Relaxed structures: Pb4Cd3SeTe6

One point defect at a time was put into Pb4Cd3SeTe6: Te-on-Pb antisite (next to 1 Se and 5 Te); H interstitial. The perfect cell has 28 atoms. Its lattice was held, and the atoms relaxed.

Pb4Cd3SeTe6 (P-1), relaxed in LDA (CP2K):
{"group": "P-1", "cell": {"a": 4.355, "b": 7.506, "c": 12.997, "alpha": 95.26, "beta": 90.01, "gamma": 106.84}, "sites": [["Cd", "1a", 0, 0, 0], ["Cd", "2i", 0.2764, 0.5554, 0.1363], ["Pb", "2i", 0.1363, 0.2726, 0.567], ["Pb", "2i", 0.4363, 0.8721, 0.7145], ["Se", "1f", 0.5, 0, 0.5], ["Te", "2i", 0.0812, 0.164, 0.802], ["Te", "2i", 0.2169, 0.4346, 0.3513], ["Te", "2i", 0.362, 0.7129, 0.932]]}

A neutral Te-on-Pb antisite (next to 1 Se and 5 Te) in Pb4Cd3SeTe6 (P-1), 28-atom cell, relaxed in r2SCAN (our DFT code):
28
Lattice="-7.3672 -2.2331 -0.0475 -0.0007 -8.9299 0 -1.2546 -4.465 13.2236" pbc="T T T"
Te -5.158 -4.314 0.588
Te -5.313 -9.111 0.852
Cd -3.916 -6.682 1.617
Cd -3.454 -2.258 1.762
Te -1.154 -4.33 2.546
Te -1.243 -9.189 2.809
Te -6.877 -4.573 3.634
Pb -6.644 -8.962 3.779
Te -4.442 -6.673 4.43
Te -4.592 -11.25 4.622
Pb -2.557 -8.977 5.704
Pb -2.476 -4.396 5.764
Se -7.966 -8.953 6.541
Se -0.783 -11.091 7.014
Pb -6.091 -11.173 7.47
Pb -6.11 -6.618 7.475
Te -3.996 -4.483 8.533
Te -4.085 -8.881 8.67
Pb -1.832 -6.682 9.438
Pb -1.93 -11.112 9.589
Te -7.168 -6.611 10.424
Te -7.171 -11.223 10.62
Cd -5.245 -8.851 11.279
Cd -5.207 -13.406 11.396
Te -3.176 -6.551 12.304
Te -3.285 -11.278 12.67
Cd -1.454 -8.916 13.024
Cd -1.277 -4.479 13.178

A neutral Te-on-Pb antisite (next to 1 Se and 5 Te) in Pb4Cd3SeTe6 (P-1), 28-atom cell, relaxed in PBEsol (our DFT code):
28
Lattice="-7.2543 -2.2046 -0.0322 -0.0007 -8.816 0.0003 -1.2616 -4.4085 13.0487" pbc="T T T"
Te -5.148 -4.312 0.631
Te -5.265 -8.928 0.821
Cd -3.696 -6.603 1.667
Cd -3.416 -2.218 1.735
Te -1.237 -4.27 2.547
Te -1.305 -9.012 2.721
Te -6.732 -4.464 3.622
Pb -6.639 -8.841 3.696
Te -4.494 -6.545 4.404
Te -4.59 -11.122 4.503
Pb -2.544 -8.86 5.657
Pb -2.466 -4.359 5.657
Se -0.655 -6.648 6.49
Se -0.796 -10.956 6.845
Pb -5.999 -11.037 7.386
Pb -6.021 -6.562 7.383
Te -3.975 -4.427 8.438
Te -4.048 -8.774 8.543
Pb -1.79 -6.612 9.329
Pb -1.89 -10.989 9.453
Te -7.067 -6.55 10.335
Te -7.055 -11.069 10.451
Cd -5.091 -13.235 11.247
Cd -5.088 -8.784 11.212
Te -3.174 -6.521 12.171
Te -3.249 -11.083 12.436
Cd -1.271 -8.801 12.963
Cd -1.283 -4.423 13.006

A neutral Te-on-Pb antisite (next to 1 Se and 5 Te) in Pb4Cd3SeTe6 (P-1), 28-atom cell, relaxed in LDA (CP2K):
28
Lattice="-7.1847 -2.1789 -0.0165 -0.002 -8.7091 0.0009 -1.2775 -4.3561 12.9347" pbc="T T T"
Te -5.116 -4.294 0.665
Te -5.228 -8.78 0.844
Cd -3.514 -6.53 1.708
Cd -3.38 -2.183 1.739
Te -1.289 -4.256 2.561
Te -1.341 -8.839 2.701
Te -6.647 -4.4 3.63
Pb -6.601 -8.729 3.688
Te -4.484 -6.482 4.41
Te -4.556 -10.958 4.494
Pb -2.51 -8.745 5.632
Pb -2.477 -4.325 5.626
Se -0.68 -6.563 6.436
Se -0.801 -10.836 6.737
Pb -5.958 -10.897 7.334
Pb -5.957 -6.504 7.338
Te -4.032 -8.681 8.441
Te -3.978 -4.369 8.353
Pb -1.806 -6.529 9.242
Pb -1.869 -10.865 9.311
Te -7.045 -6.483 10.232
Te -7.048 -10.928 10.327
Cd -5.055 -8.696 11.128
Cd -5.076 -13.072 11.156
Te -3.176 -6.458 12.058
Te -3.235 -10.944 12.246
Cd -8.452 -10.88 12.867
Cd -1.281 -4.368 12.911

A neutral H interstitial in Pb4Cd3SeTe6 (P-1), 28-atom cell, relaxed in r2SCAN (our DFT code):
29
Lattice="-7.3672 -2.2331 -0.0475 -0.0007 -8.9299 0 -1.2546 -4.465 13.2236" pbc="T T T"
Te -5.37 -8.918 0.789
Te -5.41 -4.48 0.838
Cd -3.501 -6.688 1.748
Cd -3.593 -2.25 1.837
Te -1.514 -8.94 2.6
Te -1.516 -4.478 2.617
Pb -6.786 -8.906 3.455
Pb -6.854 -4.481 3.704
Te -4.69 -11.165 4.601
Te -4.656 -6.709 4.58
Pb -2.637 -8.983 5.634
Pb -2.643 -4.414 5.592
Se -7.931 -8.947 6.333
Se -0.669 -11.167 6.605
Pb -6.063 -11.234 7.546
Pb -6.051 -6.67 7.483
H -1.357 -6.606 7.662
Te -4.047 -8.929 8.578
Te -4.031 -4.49 8.576
Pb -1.866 -11.172 9.44
Pb -1.974 -6.745 9.8
Te -7.217 -11.164 10.547
Te -7.214 -6.714 10.555
Cd -5.158 -13.399 11.351
Cd -5.226 -8.961 11.392
Te -3.321 -11.171 12.322
Te -3.381 -6.732 12.414
Cd -1.298 -13.393 13.213
Cd -1.301 -8.95 13.22

A neutral H interstitial in Pb4Cd3SeTe6 (P-1), 28-atom cell, relaxed in PBEsol (our DFT code):
29
Lattice="-7.2543 -2.2046 -0.0322 -0.0007 -8.816 0.0003 -1.2616 -4.4085 13.0487" pbc="T T T"
Cd -0.047 -4.426 0
Te -5.29 -8.808 0.77
Te -5.338 -4.421 0.832
Cd -3.462 -6.608 1.729
Cd -3.545 -2.219 1.835
Te -1.528 -8.824 2.557
Te -1.532 -4.424 2.566
Pb -6.696 -8.796 3.431
Pb -6.774 -4.424 3.664
Te -4.648 -11.023 4.549
Te -4.602 -6.624 4.516
Pb -2.605 -4.369 5.538
Pb -2.605 -8.86 5.572
Se -7.816 -8.832 6.236
Se -0.672 -11.025 6.515
Pb -5.996 -11.078 7.45
Pb -5.984 -6.592 7.384
H -1.339 -6.524 7.602
Te -3.994 -8.813 8.475
Te -3.971 -4.434 8.467
Pb -1.841 -11.028 9.321
Pb -1.955 -6.657 9.668
Te -7.097 -11.021 10.44
Te -7.093 -6.63 10.43
Cd -5.097 -13.232 11.201
Cd -5.153 -8.842 11.251
Te -3.284 -11.031 12.162
Te -3.354 -6.643 12.274
Cd -1.303 -13.225 13.037

A neutral H interstitial in Pb4Cd3SeTe6 (P-1), 28-atom cell, relaxed in LDA (CP2K):
29
Lattice="-7.1847 -2.1789 -0.0165 -0.002 -8.7091 0.0009 -1.2775 -4.3561 12.9347" pbc="T T T"
Te -5.248 -8.703 0.798
Te -5.292 -4.366 0.852
Cd -3.414 -6.527 1.731
Cd -3.489 -2.192 1.844
Te -1.496 -8.714 2.568
Te -1.495 -4.371 2.579
Pb -6.614 -8.693 3.443
Pb -6.696 -4.366 3.665
Te -4.599 -10.893 4.546
Te -4.562 -6.542 4.508
Pb -2.58 -8.743 5.54
Pb -2.576 -4.327 5.508
Se -7.758 -8.727 6.197
Se -0.681 -10.89 6.457
Pb -5.953 -6.52 7.31
Pb -5.971 -10.936 7.376
H -1.291 -6.47 7.599
Te -3.981 -8.707 8.381
Te -3.969 -4.378 8.373
Pb -1.865 -10.899 9.214
Pb -1.99 -6.575 9.562
Te -7.088 -10.884 10.325
Te -7.078 -6.555 10.317
Cd -5.107 -13.072 11.094
Cd -5.152 -8.736 11.143
Te -3.282 -10.898 12.038
Te -3.348 -6.56 12.148
Cd -1.323 -13.066 12.919
Cd -1.327 -8.728 12.932
